Cubic BaSrCrBiS6 from first principles

This crystal was built from BaSrCrBiO6 (F-43m) by replacing O by S.

How was it computed?
We optimised the atoms and lattice with plane-wave PBE in Quantum ESPRESSO, keeping the symmetry. We then ran LDA+U (VASP; U = 3.5 eV on Cr d) on the result.

Computing times, on virtual CPUs of a shared server
Method | k-points | One run
PBE (Quantum ESPRESSO) | 6×6×6 | 3.3 min on 8 CPUs
LDA+U (VASP) | 6×6×6 | not given
One run is the wall time to compute the 10-atom cell from scratch, at fixed geometry with those k-points, plus any analysis of its bands, orbitals and charges, which differs between methods.

A machine-learned potential finds that this structure, once disturbed, distorts and gains at least 176 meV per atom. The density of states is a broadened average over interpolated bands, and can be 20% or more from the value at the Fermi level itself. The formation energy's elemental references include the S8 molecule. The spins were started parallel, and another order may lie lower.

Where are the atoms?
data_BaSrCrBiS6
_symmetry_space_group_name_H-M 'F-43m'
_symmetry_Int_Tables_number 216
_cell_length_a 10.008
_cell_length_b 10.008
_cell_length_c 10.008
_cell_angle_alpha 90
_cell_angle_beta 90
_cell_angle_gamma 90
loop_
_atom_site_label
_atom_site_fract_x
_atom_site_fract_y
_atom_site_fract_z
S1 0 0 0.2673
Cr1 0 0 0.5
Sr1 0.25 0.25 0.75
Ba1 0.25 0.25 0.25
Bi1 0 0 0

What does the calculation predict?
Method | Formation energy (eV/atom) | Spin moment per atom (μB) | Volume per atom (Å³) | Density of states at E_F (states/eV per atom)
PBE | −0.860 | 0.19 | 25.06 | 0.92
LDA+U | n/a | 0.32 | n/a | 0.83

It has no band gap in PBE, and the states at the Fermi level are mainly S p and Cr d.